Relaxed structures: Sn6S5Se

Hydrostatic pressure was applied to Sn6S5Se. The atoms and the lattice relaxed at each pressure.

Sn6S5Se (Amm2), unstable to distortion according to a learned potential, relaxed in PBEsol (VASP):
{"group": "Amm2", "cell": {"a": 12.211, "b": 4.065, "c": 11.358}, "sites": [["S", "2b", 0.5, 0, 0.3546], ["S", "4c", 0.1684, 0, 0.3518], ["S", "4c", 0.3367, 0, 0.6495], ["Se", "2a", 0, 0, 0.6364], ["Sn", "2a", 0, 0, 0.8766], ["Sn", "2b", 0.5, 0, 0.1263], ["Sn", "4c", 0.1745, 0, 0.1241], ["Sn", "4c", 0.334, 0, 0.8777]]}

Sn6S5Se (Amm2), at 0.5 GPa, relaxed in PBEsol (VASP):
{"group": "Amm2", "cell": {"a": 12.176, "b": 4.054, "c": 11.284}, "sites": [["S", "2b", 0.5, 0, 0.3551], ["S", "4c", 0.1685, 0, 0.3525], ["S", "4c", 0.3367, 0, 0.6487], ["Se", "2a", 0, 0, 0.636], ["Sn", "2a", 0, 0, 0.8776], ["Sn", "2b", 0.5, 0, 0.1254], ["Sn", "4c", 0.1745, 0, 0.1234], ["Sn", "4c", 0.334, 0, 0.8783]]}

Sn6S5Se (Amm2), at 1 GPa, relaxed in PBEsol (VASP):
{"group": "Amm2", "cell": {"a": 12.144, "b": 4.045, "c": 11.222}, "sites": [["S", "2b", 0.5, 0, 0.3555], ["S", "4c", 0.1685, 0, 0.3531], ["S", "4c", 0.3367, 0, 0.648], ["Se", "2a", 0, 0, 0.6357], ["Sn", "2a", 0, 0, 0.8784], ["Sn", "2b", 0.5, 0, 0.1247], ["Sn", "4c", 0.1745, 0, 0.1229], ["Sn", "4c", 0.334, 0, 0.8788]]}

Sn6S5Se (Amm2), at 2 GPa, relaxed in PBEsol (VASP):
{"group": "Amm2", "cell": {"a": 12.083, "b": 4.028, "c": 11.11}, "sites": [["S", "2b", 0.5, 0, 0.3562], ["S", "4c", 0.1686, 0, 0.3542], ["S", "4c", 0.3367, 0, 0.6467], ["Se", "2a", 0, 0, 0.6353], ["Sn", "2a", 0, 0, 0.8799], ["Sn", "2b", 0.5, 0, 0.1234], ["Sn", "4c", 0.1745, 0, 0.122], ["Sn", "4c", 0.334, 0, 0.8796]]}
